Relaxed structures: ScAl3

In ScAl3, every Al atom was replaced by Ga, In or Ir. Each began in the structure of ScAl3, and the atoms and the lattice relaxed within its symmetry.

ScAl3 (Pm-3m), relaxed in vdW-DF-C09 (SIESTA):
{"group": "Pm-3m", "cell": {"a": 4.097}, "sites": [["Al", "3c", 0, 0.5, 0.5], ["Sc", "1a", 0, 0, 0]]}

ScGa3 (Pm-3m), relaxed in vdW-DF-C09 (SIESTA):
{"group": "Pm-3m", "cell": {"a": 4.076}, "sites": [["Ga", "3c", 0, 0.5, 0.5], ["Sc", "1a", 0, 0, 0]]}

ScIn3 (Pm-3m), relaxed in r2SCAN (GPAW):
{"group": "Pm-3m", "cell": {"a": 4.484}, "sites": [["In", "3c", 0, 0.5, 0.5], ["Sc", "1a", 0, 0, 0]]}

ScIn3 (Pm-3m), relaxed in vdW-DF-C09 (SIESTA):
{"group": "Pm-3m", "cell": {"a": 4.47}, "sites": [["In", "3c", 0, 0.5, 0.5], ["Sc", "1a", 0, 0, 0]]}

ScIr3 (Pm-3m), relaxed in PBE (VASP):
{"group": "Pm-3m", "cell": {"a": 3.945}, "sites": [["Ir", "3c", 0, 0.5, 0.5], ["Sc", "1a", 0, 0, 0]]}

ScIr3 (Pm-3m), relaxed in vdW-DF-C09 (SIESTA):
{"group": "Pm-3m", "cell": {"a": 3.898}, "sites": [["Ir", "3c", 0, 0.5, 0.5], ["Sc", "1a", 0, 0, 0]]}

ScGa3 (Pm-3m), held on the lattice of ScAl3, relaxed in PBE (VASP):
{"group": "Pm-3m", "cell": {"a": 4.107}, "sites": [["Ga", "3c", 0, 0.5, 0.5], ["Sc", "1a", 0, 0, 0]]}

ScGa3 (Pm-3m), held on the lattice of ScAl3, relaxed in r2SCAN (GPAW):
{"group": "Pm-3m", "cell": {"a": 4.089}, "sites": [["Ga", "3c", 0, 0.5, 0.5], ["Sc", "1a", 0, 0, 0]]}

ScGa3 (Pm-3m), held on the lattice of ScAl3, relaxed in vdW-DF-C09 (SIESTA):
{"group": "Pm-3m", "cell": {"a": 4.097}, "sites": [["Ga", "3c", 0, 0.5, 0.5], ["Sc", "1a", 0, 0, 0]]}
